Triclinic Sn3Se2S4 from first principles

Sn3Se2S4 was derived from SnSe2 (P-3m1) by replacing 66.7% of the Se by S in an ordered pattern.

How was it computed?
We optimised the atoms and lattice with plane-wave PBE+D3(BJ) in our DFT code, keeping the symmetry. We then ran the hybrid HSE06@PBE (GPAW) on the result. For comparison we relaxed it with the machine-learned potential MACE-MPA-0+D3(BJ).

Computing times, on virtual CPUs of a shared Intel Xeon (Granite Rapids) server
Method | k-points | One run
PBE+D3(BJ) (our DFT code) | 5×5×5 | 75 s on 2 CPUs
r2SCAN+D3(BJ)-ATM (our DFT code) | 5×5×5 | 3.8 min on 1 CPU
HSE06@PBE (GPAW) | 3×3×3 | not given
MACE-MPA-0+D3(BJ) | n/a | under 1 s on 1 CPU
One run is the wall time to compute the 9-atom cell from scratch, at fixed geometry with those k-points, plus any analysis of its bands, orbitals and charges, which differs between methods.

The HSE06@PBE k-mesh misses a band edge, which was reached by a step of 0.35 eV along the PBE+D3(BJ) bands. The formation energy's elemental references include the S8 molecule.

Where are the atoms?
The crystal is triclinic (P-1). Its primitive cell in extended XYZ format, in Å:
9
Lattice="-5.5865 3.226 0.0079 -5.5865 -3.2259 -0.0101 3.7255 0.0163 5.8975" pbc="T T T"
S -3.716 -2.13 4.423
S -1.865 1.086 4.436
S -3.721 2.157 1.469
S -1.869 -1.079 1.463
Se -5.59 1.109 4.277
Se -5.582 -1.092 1.617
Sn -1.88 3.209 5.901
Sn -3.705 0.034 0.004
Sn -7.449 0 -0.001

What does the calculation predict?
Band gap (eV): PBE+D3(BJ) gives 0.85, HSE06@PBE gives 1.56
Formation energy (eV/atom): PBE+D3(BJ) gives −0.484, MACE-MPA-0+D3(BJ) gives −0.509
Volume per atom (Å³): PBE+D3(BJ) gives 23.62, MACE-MPA-0+D3(BJ) gives 23.23
Bulk modulus (GPa): MACE-MPA-0+D3(BJ) gives 38

In PBE+D3(BJ) the gap is indirect; the valence edge is mainly Se p and S p; the conduction edge is mainly Sn s and S p.

What is known of its stability?
At 0 K, MACE-MPA-0+D3(BJ) finds no imaginary vibration in a supercell of 72 atoms.